Relaxed structures: In5AlP5Sb

One point defect at a time was put into In5AlP5Sb: Al vacancy; In-on-P antisite (site 2 of 5); P-on-In antisite (site 1 of 5). The perfect cell has 48 atoms. Its lattice was held, and the atoms relaxed.

In5AlP5Sb (P3m1), relaxed in r2SCAN+D3(BJ)-ATM:
{"group": "P3m1", "cell": {"a": 4.178, "c": 20.616}, "sites": [["Al", "1a", 0, 0, 0.5034], ["In", "1a", 0, 0, 0.9871], ["In", "1b", "1/3", "2/3", 0.1838], ["In", "1b", "1/3", "2/3", 0.6583], ["In", "1c", "2/3", "1/3", 0.3475], ["In", "1c", "2/3", "1/3", 0.8225], ["P", "1a", 0, 0, 0.6175], ["P", "1b", "1/3", "2/3", 0.3063], ["P", "1b", "1/3", "2/3", 0.7819], ["P", "1c", "2/3", "1/3", 0.4719], ["P", "1c", "2/3", "1/3", 0.9464], ["Sb", "1a", 0, 0, 0.1234]]}

A neutral Al vacancy in In5AlP5Sb (P3m1), 48-atom cell, spin-polarized, relaxed in r2SCAN:
{"group": "P3m1", "cell": {"a": 8.389, "c": 20.69}, "sites": [["Al", "3d", 0.5009, 0.0017, 0.5072], ["In", "1a", 0, 0, 0.9856], ["In", "1b", "1/3", "2/3", 0.3519], ["In", "1b", "1/3", "2/3", 0.817], ["In", "1c", "2/3", "1/3", 0.1829], ["In", "1c", "2/3", "1/3", 0.6568], ["In", "3d", 0.0021, 0.5011, 0.9845], ["In", "3d", 0.158, 0.316, 0.6547], ["In", "3d", 0.1666, 0.3331, 0.1882], ["In", "3d", 0.3325, 0.1663, 0.8207], ["In", "3d", 0.3379, 0.1689, 0.3513], ["P", "1a", 0, 0, 0.602], ["P", "1b", "1/3", "2/3", 0.475], ["P", "1b", "1/3", "2/3", 0.9429], ["P", "1c", "2/3", "1/3", 0.3035], ["P", "1c", "2/3", "1/3", 0.782], ["P", "3d", 0.0029, 0.5014, 0.6206], ["P", "3d", 0.1655, 0.331, 0.7802], ["P", "3d", 0.1663, 0.3326, 0.3094], ["P", "3d", 0.3332, 0.1666, 0.946], ["P", "3d", 0.3651, 0.1825, 0.4726], ["Sb", "1a", 0, 0, 0.1239], ["Sb", "3d", 0.0043, 0.5022, 0.1224]]}

A neutral Al vacancy in In5AlP5Sb (P3m1), 48-atom cell, spin-polarized, relaxed in PBEsol:
{"group": "P3m1", "cell": {"a": 8.351, "c": 20.588}, "sites": [["Al", "3d", 0.5022, 0.0043, 0.5057], ["In", "1a", 0, 0, 0.9855], ["In", "1b", "1/3", "2/3", 0.3525], ["In", "1b", "1/3", "2/3", 0.8151], ["In", "1c", "2/3", "1/3", 0.1857], ["In", "1c", "2/3", "1/3", 0.6565], ["In", "3d", 0.0024, 0.5012, 0.9843], ["In", "3d", 0.158, 0.316, 0.6527], ["In", "3d", 0.1665, 0.333, 0.189], ["In", "3d", 0.3324, 0.1662, 0.8202], ["In", "3d", 0.3358, 0.1679, 0.3539], ["P", "1a", 0, 0, 0.5966], ["P", "1b", "1/3", "2/3", 0.4756], ["P", "1b", "1/3", "2/3", 0.9416], ["P", "1c", "2/3", "1/3", 0.3068], ["P", "1c", "2/3", "1/3", 0.7816], ["P", "3d", 0.0024, 0.5012, 0.6201], ["P", "3d", 0.1648, 0.3296, 0.7784], ["P", "3d", 0.1661, 0.3322, 0.3103], ["P", "3d", 0.3331, 0.1665, 0.9455], ["P", "3d", 0.3505, 0.1753, 0.4758], ["Sb", "1a", 0, 0, 0.1237], ["Sb", "3d", 0.0033, 0.5016, 0.1226]]}

A neutral Al vacancy in In5AlP5Sb (P3m1), 48-atom cell, spin-polarized, relaxed in r2SCAN+D3(BJ)-ATM:
{"group": "P3m1", "cell": {"a": 8.357, "c": 20.616}, "sites": [["Al", "3d", 0.3316, 0.1658, 0.5071], ["In", "1a", 0, 0, 0.1833], ["In", "1a", 0, 0, 0.6568], ["In", "1b", "1/3", "2/3", 0.9857], ["In", "1c", "2/3", "1/3", 0.3521], ["In", "1c", "2/3", "1/3", 0.8164], ["In", "3d", 0.0001, 0.5001, 0.1883], ["In", "3d", 0.0179, 0.5089, 0.6543], ["In", "3d", 0.1646, 0.3292, 0.3518], ["In", "3d", 0.1671, 0.3342, 0.8207], ["In", "3d", 0.3356, 0.1678, 0.9844], ["P", "1a", 0, 0, 0.3041], ["P", "1a", 0, 0, 0.782], ["P", "1b", "1/3", "2/3", 0.6006], ["P", "1c", "2/3", "1/3", 0.4752], ["P", "1c", "2/3", "1/3", 0.9425], ["P", "3d", 0.0007, 0.5004, 0.3096], ["P", "3d", 0.0028, 0.5014, 0.7798], ["P", "3d", 0.1521, 0.3042, 0.4733], ["P", "3d", 0.1668, 0.3335, 0.946], ["P", "3d", 0.3363, 0.1681, 0.6207], ["Sb", "1b", "1/3", "2/3", 0.1238], ["Sb", "3d", 0.3375, 0.1687, 0.1222]]}

A neutral In-on-P antisite (site 2 of 5) in In5AlP5Sb (P3m1), 48-atom cell, spin-polarized, relaxed in r2SCAN:
{"group": "P3m1", "cell": {"a": 8.389, "c": 20.69}, "sites": [["Al", "1c", "2/3", "1/3", 0.5045], ["Al", "3d", 0.1793, 0.3586, 0.5073], ["In", "1a", 0, 0, 0.3444], ["In", "1a", 0, 0, 0.4747], ["In", "1a", 0, 0, 0.8221], ["In", "1b", "1/3", "2/3", 0.1839], ["In", "1b", "1/3", "2/3", 0.6675], ["In", "1c", "2/3", "1/3", 0.9844], ["In", "3d", 0.1667, 0.3334, 0.9865], ["In", "3d", 0.3323, 0.1662, 0.6577], ["In", "3d", 0.339, 0.1695, 0.182], ["In", "3d", 0.501, 0.002, 0.3457], ["In", "3d", 0.5015, 0.0029, 0.8231], ["P", "1a", 0, 0, 0.946], ["P", "1b", "1/3", "2/3", 0.306], ["P", "1b", "1/3", "2/3", 0.7888], ["P", "1c", "2/3", "1/3", 0.6181], ["P", "3d", 0.1709, 0.3419, 0.6209], ["P", "3d", 0.3334, 0.1667, 0.7816], ["P", "3d", 0.3358, 0.1679, 0.3026], ["P", "3d", 0.5, 0, 0.9463], ["P", "3d", 0.5005, 0.0009, 0.4709], ["Sb", "1c", "2/3", "1/3", 0.1184], ["Sb", "3d", 0.1665, 0.3331, 0.1225]]}

A neutral In-on-P antisite (site 2 of 5) in In5AlP5Sb (P3m1), 48-atom cell, spin-polarized, relaxed in PBEsol:
{"group": "P3m1", "cell": {"a": 8.351, "c": 20.588}, "sites": [["Al", "1c", "2/3", "1/3", 0.5042], ["Al", "3d", 0.1804, 0.3608, 0.507], ["In", "1a", 0, 0, 0.3462], ["In", "1a", 0, 0, 0.4771], ["In", "1a", 0, 0, 0.8217], ["In", "1b", "1/3", "2/3", 0.184], ["In", "1b", "1/3", "2/3", 0.6684], ["In", "1c", "2/3", "1/3", 0.9844], ["In", "3d", 0.1667, 0.3333, 0.9858], ["In", "3d", 0.332, 0.166, 0.6573], ["In", "3d", 0.3382, 0.1691, 0.1826], ["In", "3d", 0.501, 0.002, 0.3456], ["In", "3d", 0.5019, 0.0038, 0.8228], ["P", "1a", 0, 0, 0.9456], ["P", "1b", "1/3", "2/3", 0.3061], ["P", "1b", "1/3", "2/3", 0.7897], ["P", "1c", "2/3", "1/3", 0.6181], ["P", "3d", 0.1714, 0.3427, 0.6209], ["P", "3d", 0.3332, 0.1666, 0.7812], ["P", "3d", 0.3345, 0.1672, 0.3033], ["P", "3d", 0.5002, 0.0004, 0.9462], ["P", "3d", 0.5008, 0.0016, 0.4705], ["Sb", "1c", "2/3", "1/3", 0.1187], ["Sb", "3d", 0.1665, 0.333, 0.122]]}

A neutral In-on-P antisite (site 2 of 5) in In5AlP5Sb (P3m1), 48-atom cell, spin-polarized, relaxed in r2SCAN+D3(BJ)-ATM:
{"group": "P3m1", "cell": {"a": 8.357, "c": 20.616}, "sites": [["Al", "1c", "2/3", "1/3", 0.5044], ["Al", "3d", 0.1793, 0.3585, 0.5072], ["In", "1a", 0, 0, 0.3447], ["In", "1a", 0, 0, 0.4751], ["In", "1a", 0, 0, 0.822], ["In", "1b", "1/3", "2/3", 0.1841], ["In", "1b", "1/3", "2/3", 0.6678], ["In", "1c", "2/3", "1/3", 0.9844], ["In", "3d", 0.1667, 0.3334, 0.9864], ["In", "3d", 0.3322, 0.1661, 0.6575], ["In", "3d", 0.3389, 0.1695, 0.1821], ["In", "3d", 0.501, 0.002, 0.3458], ["In", "3d", 0.5016, 0.0032, 0.823], ["P", "1a", 0, 0, 0.9459], ["P", "1b", "1/3", "2/3", 0.3062], ["P", "1b", "1/3", "2/3", 0.7891], ["P", "1c", "2/3", "1/3", 0.618], ["P", "3d", 0.1711, 0.3421, 0.6209], ["P", "3d", 0.3333, 0.1667, 0.7815], ["P", "3d", 0.3356, 0.1678, 0.3027], ["P", "3d", 0.5, 0.0001, 0.9462], ["P", "3d", 0.5006, 0.0012, 0.4709], ["Sb", "1c", "2/3", "1/3", 0.1183], ["Sb", "3d", 0.1666, 0.3332, 0.1223]]}

A neutral P-on-In antisite (site 1 of 5) in In5AlP5Sb (P3m1), 48-atom cell, relaxed in r2SCAN:
{"group": "P3m1", "cell": {"a": 8.389, "c": 20.69}, "sites": [["Al", "1a", 0, 0, 0.5035], ["Al", "3d", 0.5, 0.0001, 0.5038], ["In", "1b", "1/3", "2/3", 0.3474], ["In", "1b", "1/3", "2/3", 0.8227], ["In", "1c", "2/3", "1/3", 0.1831], ["In", "1c", "2/3", "1/3", 0.6596], ["In", "3d", 0.0001, 0.5001, 0.9879], ["In", "3d", 0.1625, 0.325, 0.1836], ["In", "3d", 0.1668, 0.3335, 0.6583], ["In", "3d", 0.3317, 0.1659, 0.8231], ["In", "3d", 0.3333, 0.1667, 0.3475], ["P", "1a", 0, 0, 0.6177], ["P", "1a", 0, 0, 0.9804], ["P", "1b", "1/3", "2/3", 0.4722], ["P", "1b", "1/3", "2/3", 0.9465], ["P", "1c", "2/3", "1/3", 0.3059], ["P", "1c", "2/3", "1/3", 0.7835], ["P", "3d", 0.1665, 0.333, 0.3064], ["P", "3d", 0.1668, 0.3335, 0.7819], ["P", "3d", 0.3177, 0.1589, 0.9473], ["P", "3d", 0.3335, 0.1668, 0.472], ["P", "3d", 0.5003, 0.0005, 0.6179], ["Sb", "1a", 0, 0, 0.1162], ["Sb", "3d", 0.0024, 0.5012, 0.1244]]}

A neutral P-on-In antisite (site 1 of 5) in In5AlP5Sb (P3m1), 48-atom cell, relaxed in PBEsol:
{"group": "P3m1", "cell": {"a": 8.351, "c": 20.588}, "sites": [["Al", "1a", 0, 0, 0.5034], ["Al", "3d", 0.5002, 0.0003, 0.5036], ["In", "1b", "1/3", "2/3", 0.3475], ["In", "1b", "1/3", "2/3", 0.8222], ["In", "1c", "2/3", "1/3", 0.1841], ["In", "1c", "2/3", "1/3", 0.6597], ["In", "3d", 0.1625, 0.3249, 0.1841], ["In", "3d", 0.1667, 0.3334, 0.6582], ["In", "3d", 0.3313, 0.1656, 0.8228], ["In", "3d", 0.3334, 0.1667, 0.3479], ["In", "3d", 0.5, 0, 0.9871], ["P", "1a", 0, 0, 0.6179], ["P", "1a", 0, 0, 0.98], ["P", "1b", "1/3", "2/3", 0.4723], ["P", "1b", "1/3", "2/3", 0.9462], ["P", "1c", "2/3", "1/3", 0.3065], ["P", "1c", "2/3", "1/3", 0.7838], ["P", "3d", 0.1664, 0.3328, 0.3066], ["P", "3d", 0.1667, 0.3335, 0.7818], ["P", "3d", 0.3174, 0.1587, 0.9474], ["P", "3d", 0.3334, 0.1667, 0.4723], ["P", "3d", 0.5003, 0.0006, 0.6181], ["Sb", "1a", 0, 0, 0.1149], ["Sb", "3d", 0.0019, 0.501, 0.1239]]}

A neutral P-on-In antisite (site 1 of 5) in In5AlP5Sb (P3m1), 48-atom cell, relaxed in r2SCAN+D3(BJ)-ATM:
{"group": "P3m1", "cell": {"a": 8.357, "c": 20.616}, "sites": [["Al", "1a", 0, 0, 0.5035], ["Al", "3d", 0.5, 0.0001, 0.5037], ["In", "1b", "1/3", "2/3", 0.3474], ["In", "1b", "1/3", "2/3", 0.8228], ["In", "1c", "2/3", "1/3", 0.1832], ["In", "1c", "2/3", "1/3", 0.6596], ["In", "3d", 0.1622, 0.3243, 0.1836], ["In", "3d", 0.1668, 0.3335, 0.6584], ["In", "3d", 0.3318, 0.1659, 0.8232], ["In", "3d", 0.3333, 0.1667, 0.3476], ["In", "3d", 0.5001, 0.0002, 0.9879], ["P", "1a", 0, 0, 0.6177], ["P", "1a", 0, 0, 0.9802], ["P", "1b", "1/3", "2/3", 0.4722], ["P", "1b", "1/3", "2/3", 0.9466], ["P", "1c", "2/3", "1/3", 0.306], ["P", "1c", "2/3", "1/3", 0.7835], ["P", "3d", 0.1665, 0.3329, 0.3063], ["P", "3d", 0.1668, 0.3335, 0.7819], ["P", "3d", 0.3177, 0.1588, 0.9474], ["P", "3d", 0.3335, 0.1667, 0.4721], ["P", "3d", 0.5003, 0.0005, 0.6178], ["Sb", "1a", 0, 0, 0.1154], ["Sb", "3d", 0.0024, 0.5012, 0.1243]]}
